Relaxed structures: Y3ScSi6N8O6

In Y3ScSi6N8O6, every Sc atom was replaced by Al, La or Lu. Each began in the structure of Y3ScSi6N8O6, and the atoms and the lattice relaxed within its symmetry.

Y3AlSi6N8O6 (Cm), held on the lattice of Y3ScSi6N8O6, relaxed in PBEsol (VASP):
{"group": "Cm", "cell": {"a": 10.627, "b": 10.709, "c": 4.843, "beta": 90.57}, "sites": [["Al", "2a", 0.1992, 0, 0.5118], ["N", "4b", 0.129, 0.2206, 0.2092], ["N", "4b", 0.2005, 0.3747, 0.7766], ["N", "4b", 0.2796, 0.1252, 0.7738], ["N", "4b", 0.3733, 0.305, 0.2022], ["O", "2a", 0.04, 0, 0.2165], ["O", "2a", 0.1233, 0.5, 0.2825], ["O", "2a", 0.3423, 0, 0.2847], ["O", "2a", 0.4899, 0, 0.8269], ["O", "4b", 0.4974, 0.3704, 0.7241], ["Si", "2a", 0.1405, 0.5, 0.9452], ["Si", "2a", 0.3409, 0, 0.9435], ["Si", "4b", 0.0092, 0.1424, 0.0614], ["Si", "4b", 0.2491, 0.2557, 0.9905], ["Y", "2a", 0.3384, 0.5, 0.5084], ["Y", "4b", 0.0048, 0.3265, 0.5026]]}
